Orthorhombic In2PSb from first principles

The starting structure is that of InSb (Cmcm), with 1/2 of the Sb replaced by P in one ordered arrangement.

Method
PBEsol: plane-wave DFT, gave the structure
HSE06: hybrid DFT, at the PBEsol geometry
r2SCAN: meta-GGA DFT, relaxed for itself

Computing times, on virtual CPUs of a shared AMD EPYC server
Method | k-points | One run
PBEsol | 2×8×8 | 91 s on 1 CPU
r2SCAN | 2×8×8 | 83 s on 1 CPU
HSE06 | 2×8×8 | 3 min on 8 CPUs
One run is the wall time to compute the 12-atom cell from scratch, at fixed geometry with those k-points, plus any analysis of its bands, orbitals and charges, which differs between methods.

PBEsol: This metal's phonons change too much with the k-mesh or smearing to give. The formation energy's elemental references include orthorhombic P. HSE06 tends to make a metal's bands too wide and its moments too large, so a GGA is often nearer to measurement. The density of states is a broadened average over interpolated bands, and can be 20% or more from the value at the Fermi level itself.

Structure
The crystal is orthorhombic (Amm2). Its primitive cell in POSCAR format:
In2PSb
1.0
17.4061 0 0
0 2.8805 2.9266
0 -2.8805 2.9266
P In Sb
3 6 3
Direct
0.5 0.526 0.526
0.3342 0.0077 0.0077
0.6658 0.0077 0.0077
0.5 0.0148 0.0148
0 0.8904 0.8904
0.3482 0.4986 0.4986
0.8363 0.5432 0.5432
0.1637 0.5432 0.5432
0.6518 0.4986 0.4986
0 0.3886 0.3886
0.8129 0.0406 0.0406
0.1871 0.0406 0.0406

Properties
Method | Formation energy (eV/atom) | Volume per atom (Å³) | Density of states within 0.4 eV of E_F (states/eV per atom)
PBEsol | 0.041 | 24.46 | 0.40
HSE06 | n/a | n/a | 0.33
r2SCAN | −0.012 | 25.35 | 0.39

It has no band gap in PBEsol, and the states at the Fermi level are mainly In p, Sb p and P p. It has none in HSE06 either.

Stability
At 0 K, PBEsol finds almost no stiffness against one strain. The machine-learned potential MACE-MPA-0 relaxes the crystal into a higher symmetry, or very nearly so. In PBEsol it is unstable against its elements.